Relaxed structures: LuVO4

In LuVO4, a fraction x of the Lu atoms was replaced by La. Every composition used one cell of 12 atoms with 2 of these sites, and the atoms and the lattice relaxed.

LaLuV2O8 (I-4m2), relaxed in PBEsol (VASP):
{"group": "I-4m2", "cell": {"a": 7.226, "c": 6.342}, "sites": [["La", "2c", 0, 0.5, 0.25], ["Lu", "2a", 0, 0, 0], ["O", "8i", 0, 0.1768, 0.3209], ["O", "8i", 0, 0.3118, 0.9154], ["V", "2b", 0, 0, 0.5], ["V", "2d", 0, 0.5, 0.75]]}

LaLuV2O8 (I-4m2), relaxed in LDA (GPAW):
{"group": "I-4m2", "cell": {"a": 7.138, "c": 6.268}, "sites": [["La", "2c", 0, 0.5, 0.25], ["Lu", "2a", 0, 0, 0], ["O", "8i", 0, 0.176, 0.3209], ["O", "8i", 0, 0.3114, 0.9141], ["V", "2b", 0, 0, 0.5], ["V", "2d", 0, 0.5, 0.75]]}
